Relaxed structures: AgGaTe2

In AgGaTe2, every Ag atom was replaced by Li, Na or Cu. Each began in the structure of AgGaTe2, and the atoms and the lattice relaxed within its symmetry.

AgGaTe2 (I-42d), relaxed in PBEsol+D3 (SIESTA):
{"group": "I-42d", "cell": {"a": 6.238, "c": 12.043}, "sites": [["Ag", "4a", 0, 0, 0], ["Ga", "4b", 0, 0, 0.5], ["Te", "8d", 0.2378, 0.25, 0.625]]}

LiGaTe2 (I-42d), relaxed in PBEsol+D3 (SIESTA):
{"group": "I-42d", "cell": {"a": 6.235, "c": 11.774}, "sites": [["Ga", "4b", 0, 0, 0.5], ["Li", "4a", 0, 0, 0], ["Te", "8d", 0.2419, 0.25, 0.625]]}

NaGaTe2 (I-42d), held on the lattice of AgGaTe2, relaxed in PBEsol (VASP):
{"group": "I-42d", "cell": {"a": 6.271, "c": 12.142}, "sites": [["Ga", "4b", 0, 0, 0.5], ["Na", "4a", 0, 0, 0], ["Te", "8d", 0.2127, 0.25, 0.625]]}

NaGaTe2 (I-42d), held on the lattice of AgGaTe2, relaxed in PBEsol+D3 (SIESTA):
{"group": "I-42d", "cell": {"a": 6.238, "c": 12.043}, "sites": [["Ga", "4b", 0, 0, 0.5], ["Na", "4a", 0, 0, 0], ["Te", "8d", 0.2177, 0.25, 0.625]]}
